Relaxed structures from a DFT study of H on Sb's site in AlSb (F-43m); H relaxed off the site, like an interstitial beside a vacancy

They can include metastable forms, forms that only their symmetry keeps from distorting, and reference structures, such as a clean host or a free molecule. Many lattices were held, and may come from another functional.

A supercell with the defect (32 Al, 1 H and 31 Sb atoms, charge -2), relaxed in r2SCAN:
64
Lattice="0 12.3673 0 -12.3673 0 0 0 0 12.3673" pbc="T T T"
Al -6.277 6.112 0.1
Al -10.255 1.509 0.977
Sb -7.907 4.464 1.45
Sb -4.666 1.561 1.537
Sb -1.568 4.701 1.498
Sb -10.81 7.712 1.53
Sb -4.618 7.735 1.518
Sb -1.434 10.941 1.454
Sb -7.665 10.771 1.55
H -11.278 2.594 2.002
Al -9.156 0.176 2.916
Al -3.047 0.036 3.029
Al -9.179 6.164 3.039
Al -12.313 9.35 3.033
Al -6.21 3.199 3.05
Al -12.36 3.27 3.086
Al -3.08 6.225 3.09
Al -6.134 9.256 3.104
Sb -10.735 10.939 4.523
Sb -7.661 1.585 4.641
Sb -1.499 1.59 4.593
Sb -4.624 4.669 4.641
Sb -1.506 7.793 4.599
Sb -4.593 10.861 4.613
Sb -10.771 4.702 4.661
Sb -7.71 7.736 4.653
Al -12.308 0.033 6.139
Al -9.274 9.327 6.137
Al -6.154 0.024 6.183
Al -9.262 3.079 6.191
Al -3.1 3.111 6.191
Al -12.365 6.225 6.172
Al -6.195 6.17 6.222
Al -3.075 9.298 6.166
Sb -1.551 4.671 7.714
Sb -10.793 7.734 7.71
Sb -4.633 7.748 7.724
Sb -7.708 10.83 7.711
Sb -1.521 10.858 7.688
Sb -10.816 1.56 7.756
Sb -4.695 1.591 7.785
Sb -7.762 4.628 7.785
Al -3.094 0.024 9.245
Al -0.012 9.253 9.228
Al -12.328 3.2 9.299
Al -3.135 6.167 9.287
Al -6.197 9.264 9.287
Al -9.235 12.362 9.301
Al -6.358 3.029 9.445
Al -9.374 6.109 9.367
Sb -1.551 1.586 10.75
Sb -7.737 7.691 10.828
Sb -1.563 7.73 10.799
Sb -10.826 10.77 10.757
Sb -4.621 10.829 10.798
Sb -4.701 4.628 10.854
Sb -10.725 4.459 10.998
Sb -8 1.545 11.088
Al -12.193 0.177 12.243
Al -12.315 6.16 12.269
Al -6.212 12.363 12.323
Al -3.101 3.081 12.353
Al -9.266 9.273 12.358
Al -3.046 9.324 12.362

A supercell with the defect (108 Al, 1 H and 107 Sb atoms, charge -2), relaxed in r2SCAN:
216
Lattice="0 18.5509 0 -18.5509 0 0 0 0 18.5509" pbc="T T T"
Al -6.183 0.01 0.004
Al -9.318 3.078 0.03
Al -6.199 6.168 0.003
Al -15.472 9.241 0.011
Al -9.309 9.24 0.022
Al -12.373 12.349 0.007
Al -6.164 12.372 0.003
Al -9.27 15.447 0.002
Al -12.513 6.056 0.125
Al -16.342 1.649 0.88
Sb -1.4 17.141 1.441
Sb -4.632 1.565 1.542
Sb -14.129 4.401 1.487
Sb -1.581 4.702 1.509
Sb -17.007 7.687 1.55
Sb -4.656 7.739 1.537
Sb -7.728 10.808 1.535
Sb -1.537 10.811 1.537
Sb -16.994 13.919 1.533
Sb -10.806 13.886 1.547
Sb -4.595 13.95 1.521
Sb -7.73 17.006 1.548
Sb -10.866 1.538 1.569
Sb -7.751 4.638 1.561
Sb -10.877 7.687 1.553
Sb -13.919 10.802 1.551
Sb -13.865 16.952 1.563
H -17.441 2.631 1.977
Al -15.356 0.234 2.857
Al -3.023 0.016 3.028
Al -18.507 15.546 3.043
Al -9.292 0.006 3.086
Al -6.186 3.099 3.095
Al -12.402 3.174 3.083
Al -18.523 3.273 3.064
Al -15.372 6.144 3.051
Al -9.284 6.202 3.109
Al -3.112 6.203 3.089
Al -18.535 9.256 3.077
Al -12.362 9.274 3.112
Al -6.178 9.289 3.095
Al -15.457 12.367 3.085
Al -9.255 12.359 3.093
Al -3.06 12.394 3.074
Al -12.345 15.424 3.102
Al -6.155 15.475 3.078
Sb -16.904 17.143 4.484
Sb -7.731 1.545 4.638
Sb -1.468 1.585 4.557
Sb -4.646 4.653 4.646
Sb -7.726 7.75 4.649
Sb -1.547 7.733 4.639
Sb -17.004 10.819 4.634
Sb -4.619 10.847 4.625
Sb -13.91 13.901 4.65
Sb -7.708 13.925 4.627
Sb -1.505 13.966 4.597
Sb -10.815 16.996 4.65
Sb -4.593 17.034 4.601
Sb -13.858 1.561 4.656
Sb -10.806 4.647 4.658
Sb -16.964 4.701 4.673
Sb -13.911 7.734 4.653
Sb -10.813 10.833 4.652
Al -18.489 0.016 6.112
Al -3.052 3.098 6.14
Al -15.462 15.534 6.108
Al -12.354 0.008 6.198
Al -6.159 0.007 6.16
Al -15.433 3.091 6.175
Al -9.273 3.094 6.194
Al -18.547 6.2 6.201
Al -12.362 6.189 6.195
Al -6.192 6.194 6.2
Al -15.456 9.278 6.188
Al -9.277 9.283 6.204
Al -3.086 9.291 6.176
Al -18.539 12.399 6.158
Al -12.366 12.369 6.206
Al -6.173 12.378 6.178
Al -9.26 15.462 6.184
Al -3.068 15.478 6.157
Sb -16.995 1.557 7.721
Sb -4.616 1.559 7.706
Sb -13.91 4.643 7.747
Sb -1.546 4.641 7.732
Sb -17.002 7.741 7.749
Sb -4.642 7.752 7.734
Sb -13.909 10.813 7.75
Sb -7.726 10.841 7.738
Sb -1.537 10.847 7.713
Sb -10.813 13.925 7.743
Sb -4.622 13.932 7.711
Sb -16.984 13.953 7.69
Sb -13.912 17.008 7.729
Sb -7.711 17.019 7.721
Sb -1.51 17.033 7.682
Sb -10.811 1.548 7.753
Sb -7.738 4.642 7.751
Sb -10.823 7.73 7.755
Al -3.069 0.006 9.247
Al -18.54 15.476 9.249
Al -15.458 0.006 9.275
Al -18.546 3.092 9.277
Al -12.377 3.085 9.295
Al -6.191 3.082 9.277
Al -15.466 6.175 9.295
Al -9.295 6.173 9.307
Al -3.106 6.183 9.272
Al -12.378 9.26 9.308
Al -6.196 9.283 9.289
Al -0.009 9.288 9.269
Al -15.468 12.376 9.261
Al -9.28 12.372 9.293
Al -3.09 12.379 9.263
Al -12.374 15.463 9.286
Al -6.176 15.464 9.265
Al -9.268 18.549 9.284
Sb -13.93 1.547 10.844
Sb -1.544 1.542 10.82
Sb -7.757 1.553 10.85
Sb -17.016 4.633 10.843
Sb -4.659 4.638 10.821
Sb -7.746 7.73 10.839
Sb -1.56 7.739 10.809
Sb -16.999 10.805 10.819
Sb -10.825 10.813 10.84
Sb -4.645 10.841 10.819
Sb -13.914 13.895 10.823
Sb -7.731 13.93 10.827
Sb -1.535 13.921 10.798
Sb -17.006 17.006 10.821
Sb -10.827 17.015 10.835
Sb -4.626 17.013 10.798
Sb -10.848 4.629 10.86
Sb -13.922 7.707 10.858
Al -0.003 12.355 12.346
Al -3.09 15.459 12.35
Al -18.543 0.006 12.382
Al -12.379 0.001 12.391
Al -15.487 3.074 12.41
Al -9.339 3.068 12.432
Al -3.102 3.091 12.357
Al -12.412 6.14 12.435
Al -6.215 6.166 12.381
Al -0.017 6.196 12.372
Al -15.482 9.242 12.401
Al -9.3 9.256 12.395
Al -3.113 9.273 12.36
Al -12.381 12.346 12.385
Al -6.199 12.371 12.375
Al -15.462 15.448 12.362
Al -9.285 15.463 12.381
Al -6.191 18.544 12.354
Sb -4.659 1.544 13.894
Sb -7.767 4.628 13.941
Sb -1.563 4.638 13.891
Sb -10.849 7.709 13.944
Sb -4.661 7.722 13.906
Sb -13.922 10.792 13.932
Sb -7.741 10.808 13.921
Sb -1.561 10.82 13.896
Sb -17.009 13.886 13.894
Sb -10.823 13.893 13.918
Sb -4.648 13.924 13.905
Sb -13.916 16.983 13.908
Sb -7.739 17.017 13.922
Sb -1.555 16.994 13.903
Sb -17.024 1.534 13.958
Sb -10.922 1.554 14.015
Sb -13.974 4.607 13.996
Sb -17.01 7.682 13.963
Al -3.101 0.01 15.44
Al -3.101 6.179 15.445
Al -0.018 9.268 15.449
Al -3.109 12.362 15.45
Al -0.009 15.425 15.435
Al -9.298 0.002 15.474
Al -6.202 3.078 15.464
Al -18.539 3.171 15.494
Al -9.341 6.139 15.505
Al -12.412 9.223 15.505
Al -6.21 9.25 15.468
Al -9.288 12.345 15.473
Al -15.468 12.351 15.463
Al -12.368 15.446 15.46
Al -6.188 15.467 15.468
Al -15.434 18.525 15.493
Al -15.584 6.054 15.604
Al -12.562 3.016 15.653
Sb -1.562 1.561 16.949
Sb -7.751 1.549 17.025
Sb -4.652 4.634 16.994
Sb -13.951 7.655 17.042
Sb -7.763 7.703 17.016
Sb -1.555 7.72 16.993
Sb -17.011 10.8 17.006
Sb -10.838 10.791 17.014
Sb -4.65 10.806 16.996
Sb -13.913 13.893 17.003
Sb -7.727 13.896 17.004
Sb -1.557 13.899 16.995
Sb -17.02 16.951 16.957
Sb -10.817 16.984 17.01
Sb -4.635 17.02 17.003
Sb -10.906 4.609 17.064
Sb -16.944 4.398 17.223
Sb -14.179 1.513 17.27
Al -18.317 0.229 18.447
Al -3.081 3.09 18.527
Al -18.507 6.14 18.467
Al -3.089 9.267 18.539
Al -18.543 12.366 18.544
Al -15.445 15.47 18.538
Al -3.018 15.532 18.546
Al -12.401 18.527 18.528

A supercell with the defect (32 Al, 1 H and 31 Sb atoms, charge -2), relaxed in HSE06 with r2SCAN's correction to the forces for the k-mesh:
64
Lattice="0 12.3073 0 -12.3073 0 0 0 0 12.3073" pbc="T T T"
Al -3.104 3.049 0.003
Al -9.237 9.208 0.006
Al -3.044 9.268 0.018
Al -6.272 6.058 0.117
Al -10.149 1.564 0.918
Sb -4.661 1.533 1.546
Sb -7.896 4.409 1.472
Sb -1.591 4.663 1.513
Sb -10.773 7.656 1.542
Sb -4.624 7.686 1.531
Sb -1.426 10.883 1.458
Sb -7.645 10.704 1.553
H -11.249 2.574 2.019
Al -9.121 0.188 2.886
Al -3.043 0.018 3.028
Al -9.16 6.11 3.047
Al -12.265 9.293 3.035
Al -6.195 3.16 3.058
Al -0.018 3.243 3.095
Al -3.09 6.185 3.092
Al -6.13 9.198 3.11
Sb -10.689 10.883 4.503
Sb -7.643 1.559 4.639
Sb -1.516 1.568 4.593
Sb -4.62 4.629 4.637
Sb -7.696 7.678 4.647
Sb -1.514 7.739 4.591
Sb -4.587 10.791 4.605
Sb -10.744 4.663 4.668
Al -12.259 0.018 6.12
Al -3.073 9.237 6.15
Al -9.249 9.268 6.121
Al -6.138 0.006 6.169
Al -9.233 3.049 6.181
Al -3.105 3.078 6.182
Al -6.185 6.122 6.208
Al -0.016 6.185 6.167
Sb -10.776 1.533 7.738
Sb -1.56 4.629 7.696
Sb -10.762 7.686 7.701
Sb -4.622 7.689 7.699
Sb -7.684 10.757 7.687
Sb -1.528 10.791 7.663
Sb -4.692 1.566 7.768
Sb -7.743 4.59 7.77
Al -3.092 0.006 9.215
Al -0.033 9.198 9.207
Al -12.289 3.16 9.271
Al -9.348 6.058 9.349
Al -3.131 6.122 9.262
Al -6.177 9.199 9.254
Al -9.2 12.282 9.269
Al -6.337 3.004 9.414
Sb -1.562 1.559 10.719
Sb -10.783 10.704 10.722
Sb -4.693 4.59 10.82
Sb -7.714 7.636 10.791
Sb -1.57 7.678 10.773
Sb -4.61 10.757 10.761
Sb -7.961 1.518 11.038
Sb -10.702 4.409 10.972
Al -12.117 0.188 12.197
Al -12.277 6.11 12.237
Al -6.192 12.282 12.277

A supercell with the defect (32 Al, 1 H and 31 Sb atoms, charge -2), relaxed in PBEsol with r2SCAN's correction to the forces for the k-mesh:
64
Lattice="0 12.3379 0 -12.3379 0 0 0 0 12.3379" pbc="T T T"
Al -3.113 3.062 0.022
Al -9.266 9.246 0.013
Al -2.995 9.325 0.049
Al -6.311 6.05 0.108
Al -9.815 2.008 0.562
Sb -1.343 11.026 1.42
Sb -7.975 4.349 1.472
Sb -4.641 7.704 1.521
Sb -4.677 1.53 1.562
Sb -1.571 4.608 1.58
Sb -10.814 7.69 1.561
Sb -7.712 10.788 1.557
H -11.566 1.935 2.313
Al -9.195 0.438 2.703
Al -3.046 0.001 3.041
Al -12.294 9.387 3.041
Al -6.222 3.14 3.087
Al -9.251 6.084 3.054
Al -3.09 6.204 3.104
Al -6.182 9.23 3.095
Al -0.09 3.032 3.175
Sb -10.673 11.026 4.427
Sb -4.653 4.66 4.645
Sb -7.757 7.686 4.619
Sb -1.505 7.782 4.59
Sb -4.608 10.794 4.599
Sb -1.651 1.539 4.735
Sb -7.695 1.555 4.654
Sb -10.833 4.608 4.655
Al -12.294 0.001 6.131
Al -9.302 9.325 6.079
Al -9.275 3.062 6.198
Al -6.228 6.161 6.209
Al -0.02 6.204 6.174
Al -3.082 9.255 6.167
Al -6.16 12.329 6.163
Al -3.172 3.113 6.256
Sb -1.56 4.66 7.737
Sb -10.774 7.704 7.726
Sb -4.629 7.697 7.714
Sb -7.702 10.758 7.68
Sb -1.515 10.794 7.693
Sb -10.815 1.53 7.761
Sb -4.706 1.545 7.791
Sb -7.767 4.61 7.777
Al -3.079 12.329 9.245
Al -0.003 3.14 9.307
Al -3.124 6.161 9.313
Al -6.188 9.21 9.272
Al -0.01 9.23 9.267
Al -9.218 12.291 9.26
Al -6.293 3.042 9.378
Al -9.362 6.05 9.395
Sb -1.569 1.555 10.779
Sb -7.74 7.657 10.825
Sb -1.534 7.686 10.842
Sb -10.81 10.788 10.796
Sb -4.595 10.758 10.787
Sb -7.853 1.513 10.938
Sb -4.692 4.61 10.851
Sb -10.725 4.349 11.059
Al -11.956 0.438 12.28
Al -12.307 6.084 12.336
Al -6.175 12.291 12.302
